Relaxed structures: Cr2GaN

In Cr2GaN, one Cr atom in 16 was replaced by Al or Ni. All runs used one cell of 32 atoms, in which the atoms and the lattice relaxed.

Cr2GaN (P63/mmc), spin-polarized, relaxed in PBEsol:
{"group": "P6_3/mmc", "cell": {"a": 2.859, "c": 12.187}, "sites": [["Cr", "4f", "1/3", "2/3", 0.0812], ["Ga", "2d", "1/3", "2/3", 0.75], ["N", "2a", 0, 0, 0]]}

Al substituting for Cr in Cr2GaN (P63/mmc), 1 in 16, spin-polarized, relaxed in PBEsol (doubtful):
{"group": "P3m1", "cell": {"a": 5.75, "c": 12.25}, "sites": [["Al", "1a", 0, 0, 0.5924], ["Cr", "1a", 0, 0, 0.9137], ["Cr", "1c", "2/3", "1/3", 0.08], ["Cr", "1c", "2/3", "1/3", 0.4297], ["Cr", "3d", 0.0008, 0.5004, 0.9208], ["Cr", "3d", 0.0019, 0.501, 0.5804], ["Cr", "3d", 0.1666, 0.3331, 0.0808], ["Cr", "3d", 0.1696, 0.3392, 0.4125], ["Ga", "1a", 0, 0, 0.2478], ["Ga", "1c", "2/3", "1/3", 0.7504], ["Ga", "3d", 0.173, 0.3459, 0.7546], ["Ga", "3d", 0.5025, 0.005, 0.2479], ["N", "1b", "1/3", "2/3", 0.001], ["N", "1b", "1/3", "2/3", 0.4982], ["N", "3d", 0.3227, 0.1614, 0.4989], ["N", "3d", 0.3313, 0.1657, 0.9997]]}

Al substituting for Cr in Cr2GaN (P63/mmc), 1 in 16, spin-polarized, relaxed in r2SCAN (doubtful):
{"group": "P3m1", "cell": {"a": 5.794, "c": 12.809}, "sites": [["Al", "1a", 0, 0, 0.584], ["Cr", "1a", 0, 0, 0.9127], ["Cr", "1c", "2/3", "1/3", 0.0857], ["Cr", "1c", "2/3", "1/3", 0.4156], ["Cr", "3d", 0, 0.5, 0.9118], ["Cr", "3d", 0.0068, 0.5034, 0.5894], ["Cr", "3d", 0.1663, 0.3326, 0.0881], ["Cr", "3d", 0.1709, 0.3417, 0.4106], ["Ga", "1a", 0, 0, 0.2495], ["Ga", "1c", "2/3", "1/3", 0.7494], ["Ga", "3d", 0.1679, 0.3358, 0.7512], ["Ga", "3d", 0.5005, 0.0009, 0.2492], ["N", "1b", "1/3", "2/3", 0.0006], ["N", "1b", "1/3", "2/3", 0.5004], ["N", "3d", 0.3275, 0.1637, 0.5011], ["N", "3d", 0.333, 0.1665, 0.9993]]}

Ni substituting for Cr in Cr2GaN (P63/mmc), 1 in 16, spin-polarized, relaxed in r2SCAN (doubtful):
{"group": "P3m1", "cell": {"a": 5.791, "c": 12.707}, "sites": [["Cr", "1a", 0, 0, 0.9123], ["Cr", "1c", "2/3", "1/3", 0.088], ["Cr", "1c", "2/3", "1/3", 0.4103], ["Cr", "3d", 0.0005, 0.5002, 0.5872], ["Cr", "3d", 0.165, 0.33, 0.415], ["Cr", "3d", 0.1666, 0.3333, 0.088], ["Cr", "3d", 0.5001, 0.0002, 0.9107], ["Ga", "1a", 0, 0, 0.2522], ["Ga", "1c", "2/3", "1/3", 0.7488], ["Ga", "3d", 0.0025, 0.5012, 0.2507], ["Ga", "3d", 0.1657, 0.3315, 0.7482], ["N", "1b", "1/3", "2/3", 0.5003], ["N", "1b", "1/3", "2/3", 0.9995], ["N", "3d", 0.3339, 0.1669, 0.9997], ["N", "3d", 0.34, 0.17, 0.4976], ["Ni", "1a", 0, 0, 0.5972]]}
